Relaxed structures: AuAg

In AuAg, every Au atom was replaced by Ni or Pd. Each began in the structure of AuAg, and the atoms and the lattice relaxed within its symmetry.

AuAg (P-6m2), relaxed in LDA (GPAW):
{"group": "P-6m2", "cell": {"a": 2.85, "c": 4.685}, "sites": [["Ag", "1b", 0, 0, 0.5], ["Au", "1e", "2/3", "1/3", 0]]}

PdAg (P-6m2), relaxed in LDA (GPAW):
{"group": "P-6m2", "cell": {"a": 2.753, "c": 4.577}, "sites": [["Ag", "1b", 0, 0, 0.5], ["Pd", "1e", "2/3", "1/3", 0]]}

PdAg (P-6m2), held on the lattice of AuAg, relaxed in LDA (GPAW):
{"group": "P-6m2", "cell": {"a": 2.85, "c": 4.686}, "sites": [["Ag", "1b", 0, 0, 0.5], ["Pd", "1e", "2/3", "1/3", 0]]}
